Relaxed structures: Zn2STe

One point defect at a time was put into Zn2STe: Zn vacancy (site 4 of 8); Te vacancy (site 2 of 4); Te vacancy (site 3 of 4). The perfect cell has 48 atoms. Its lattice was held, and the atoms relaxed.

Zn2STe (P3m1), relaxed in PBEsol:
{"group": "P3m1", "cell": {"a": 4.04, "c": 26.52}, "sites": [["S", "1b", "1/3", "2/3", 0.4691], ["S", "1b", "1/3", "2/3", 0.7194], ["S", "1c", "2/3", "1/3", 0.3566], ["S", "1c", "2/3", "1/3", 0.8319], ["Te", "1b", "1/3", "2/3", 0.2297], ["Te", "1b", "1/3", "2/3", 0.9554], ["Te", "1c", "2/3", "1/3", 0.0926], ["Te", "1c", "2/3", "1/3", 0.5925], ["Zn", "1b", "1/3", "2/3", 0.1317], ["Zn", "1b", "1/3", "2/3", 0.3812], ["Zn", "1b", "1/3", "2/3", 0.6322], ["Zn", "1b", "1/3", "2/3", 0.8562], ["Zn", "1c", "2/3", "1/3", 0.2694], ["Zn", "1c", "2/3", "1/3", 0.4934], ["Zn", "1c", "2/3", "1/3", 0.744], ["Zn", "1c", "2/3", "1/3", 0.9946]]}

A neutral Zn vacancy (site 4 of 8) in Zn2STe (P3m1), 48-atom cell, spin-polarized, relaxed in PBEsol:
{"group": "P31m", "cell": {"a": 6.998, "c": 26.52}, "sites": [["S", "1a", 0, 0, 0.2797], ["S", "1a", 0, 0, 0.5337], ["S", "2b", "1/3", "2/3", 0.2795], ["S", "2b", "1/3", "2/3", 0.5307], ["S", "3c", 0, 0.6425, 0.6422], ["S", "3c", 0, 0.6664, 0.1676], ["Te", "1a", 0, 0, 0.0451], ["Te", "1a", 0, 0, 0.7664], ["Te", "2b", "1/3", "2/3", 0.0443], ["Te", "2b", "1/3", "2/3", 0.7712], ["Te", "3c", 0, 0.6663, 0.409], ["Te", "3c", 0, 0.6704, 0.9071], ["Zn", "1a", 0, 0, 0.1448], ["Zn", "1a", 0, 0, 0.3673], ["Zn", "1a", 0, 0, 0.8634], ["Zn", "2b", "1/3", "2/3", 0.1442], ["Zn", "2b", "1/3", "2/3", 0.367], ["Zn", "2b", "1/3", "2/3", 0.6205], ["Zn", "2b", "1/3", "2/3", 0.8678], ["Zn", "3c", 0, 0.6595, 0.7251], ["Zn", "3c", 0, 0.6666, 0.2561], ["Zn", "3c", 0, 0.6679, 0.0047], ["Zn", "3c", 0, 0.6774, 0.5148]]}

A neutral Zn vacancy (site 4 of 8) in Zn2STe (P3m1), 48-atom cell, spin-polarized, relaxed in r2SCAN:
{"group": "P31m", "cell": {"a": 7.054, "c": 26.692}, "sites": [["S", "1a", 0, 0, 0.2796], ["S", "1a", 0, 0, 0.5324], ["S", "2b", "1/3", "2/3", 0.2792], ["S", "2b", "1/3", "2/3", 0.5307], ["S", "3c", 0, 0.6377, 0.6432], ["S", "3c", 0, 0.6665, 0.1675], ["Te", "1a", 0, 0, 0.0447], ["Te", "1a", 0, 0, 0.7666], ["Te", "2b", "1/3", "2/3", 0.044], ["Te", "2b", "1/3", "2/3", 0.7716], ["Te", "3c", 0, 0.666, 0.4082], ["Te", "3c", 0, 0.6702, 0.9072], ["Zn", "1a", 0, 0, 0.1445], ["Zn", "1a", 0, 0, 0.3673], ["Zn", "1a", 0, 0, 0.8638], ["Zn", "2b", "1/3", "2/3", 0.144], ["Zn", "2b", "1/3", "2/3", 0.3668], ["Zn", "2b", "1/3", "2/3", 0.6203], ["Zn", "2b", "1/3", "2/3", 0.8682], ["Zn", "3c", 0, 0.6594, 0.7257], ["Zn", "3c", 0, 0.6668, 0.2558], ["Zn", "3c", 0, 0.6679, 0.0049], ["Zn", "3c", 0, 0.6774, 0.5149]]}

A neutral Te vacancy (site 2 of 4) in Zn2STe (P3m1), 48-atom cell, relaxed in PBEsol:
{"group": "P31m", "cell": {"a": 6.998, "c": 26.52}, "sites": [["S", "1a", 0, 0, 0.2809], ["S", "1a", 0, 0, 0.5342], ["S", "2b", "1/3", "2/3", 0.2808], ["S", "2b", "1/3", "2/3", 0.5389], ["S", "3c", 0, 0.665, 0.1653], ["S", "3c", 0, 0.6784, 0.6532], ["Te", "1a", 0, 0, 0.042], ["Te", "2b", "1/3", "2/3", 0.0362], ["Te", "2b", "1/3", "2/3", 0.7705], ["Te", "3c", 0, 0.6657, 0.4105], ["Te", "3c", 0, 0.6935, 0.8976], ["Zn", "1a", 0, 0, 0.1416], ["Zn", "1a", 0, 0, 0.3695], ["Zn", "1a", 0, 0, 0.6218], ["Zn", "1a", 0, 0, 0.8335], ["Zn", "2b", "1/3", "2/3", 0.1377], ["Zn", "2b", "1/3", "2/3", 0.369], ["Zn", "2b", "1/3", "2/3", 0.6288], ["Zn", "2b", "1/3", "2/3", 0.8687], ["Zn", "3c", 0, 0.6639, 0.5112], ["Zn", "3c", 0, 0.6657, 0.2543], ["Zn", "3c", 0, 0.6759, 0.9973], ["Zn", "3c", 0, 0.7311, 0.7424]]}

A neutral Te vacancy (site 2 of 4) in Zn2STe (P3m1), 48-atom cell, relaxed in r2SCAN:
{"group": "P31m", "cell": {"a": 7.054, "c": 26.692}, "sites": [["S", "1a", 0, 0, 0.2809], ["S", "1a", 0, 0, 0.5336], ["S", "2b", "1/3", "2/3", 0.2809], ["S", "2b", "1/3", "2/3", 0.5377], ["S", "3c", 0, 0.6654, 0.1658], ["S", "3c", 0, 0.6776, 0.6517], ["Te", "1a", 0, 0, 0.042], ["Te", "2b", "1/3", "2/3", 0.0376], ["Te", "2b", "1/3", "2/3", 0.7697], ["Te", "3c", 0, 0.6658, 0.4098], ["Te", "3c", 0, 0.686, 0.8992], ["Zn", "1a", 0, 0, 0.1417], ["Zn", "1a", 0, 0, 0.3694], ["Zn", "1a", 0, 0, 0.621], ["Zn", "1a", 0, 0, 0.8411], ["Zn", "2b", "1/3", "2/3", 0.1387], ["Zn", "2b", "1/3", "2/3", 0.3689], ["Zn", "2b", "1/3", "2/3", 0.6271], ["Zn", "2b", "1/3", "2/3", 0.8678], ["Zn", "3c", 0, 0.6644, 0.5103], ["Zn", "3c", 0, 0.6659, 0.2545], ["Zn", "3c", 0, 0.6739, 0.9989], ["Zn", "3c", 0, 0.7285, 0.7408]]}

A neutral Te vacancy (site 3 of 4) in Zn2STe (P3m1), 48-atom cell, relaxed in PBEsol:
{"group": "P31m", "cell": {"a": 6.998, "c": 26.52}, "sites": [["S", "1a", 0, 0, 0.1669], ["S", "1a", 0, 0, 0.6402], ["S", "2b", "1/3", "2/3", 0.1715], ["S", "2b", "1/3", "2/3", 0.6417], ["S", "3c", 0, 0.3248, 0.2837], ["S", "3c", 0, 0.3332, 0.5278], ["Te", "1a", 0, 0, 0.9082], ["Te", "2b", "1/3", "2/3", 0.4007], ["Te", "2b", "1/3", "2/3", 0.9069], ["Te", "3c", 0, 0.3325, 0.7691], ["Te", "3c", 0, 0.3352, 0.0456], ["Zn", "1a", 0, 0, 0.0074], ["Zn", "1a", 0, 0, 0.2543], ["Zn", "1a", 0, 0, 0.5226], ["Zn", "1a", 0, 0, 0.7287], ["Zn", "2b", "1/3", "2/3", 0.0057], ["Zn", "2b", "1/3", "2/3", 0.2609], ["Zn", "2b", "1/3", "2/3", 0.498], ["Zn", "2b", "1/3", "2/3", 0.7296], ["Zn", "3c", 0, 0.2386, 0.3716], ["Zn", "3c", 0, 0.3318, 0.868], ["Zn", "3c", 0, 0.3363, 0.146], ["Zn", "3c", 0, 0.3379, 0.6164]]}

A neutral Te vacancy (site 3 of 4) in Zn2STe (P3m1), 48-atom cell, relaxed in r2SCAN:
{"group": "P31m", "cell": {"a": 7.054, "c": 26.692}, "sites": [["S", "1a", 0, 0, 0.1668], ["S", "1a", 0, 0, 0.6407], ["S", "2b", "1/3", "2/3", 0.1711], ["S", "2b", "1/3", "2/3", 0.642], ["S", "3c", 0, 0.3248, 0.2833], ["S", "3c", 0, 0.3322, 0.5283], ["Te", "1a", 0, 0, 0.9078], ["Te", "2b", "1/3", "2/3", 0.4014], ["Te", "2b", "1/3", "2/3", 0.9068], ["Te", "3c", 0, 0.3326, 0.7691], ["Te", "3c", 0, 0.3349, 0.0452], ["Zn", "1a", 0, 0, 0.0072], ["Zn", "1a", 0, 0, 0.2541], ["Zn", "1a", 0, 0, 0.523], ["Zn", "1a", 0, 0, 0.7292], ["Zn", "2b", "1/3", "2/3", 0.0058], ["Zn", "2b", "1/3", "2/3", 0.2603], ["Zn", "2b", "1/3", "2/3", 0.4983], ["Zn", "2b", "1/3", "2/3", 0.7299], ["Zn", "3c", 0, 0.2403, 0.3712], ["Zn", "3c", 0, 0.3322, 0.8682], ["Zn", "3c", 0, 0.336, 0.1456], ["Zn", "3c", 0, 0.3381, 0.6167]]}
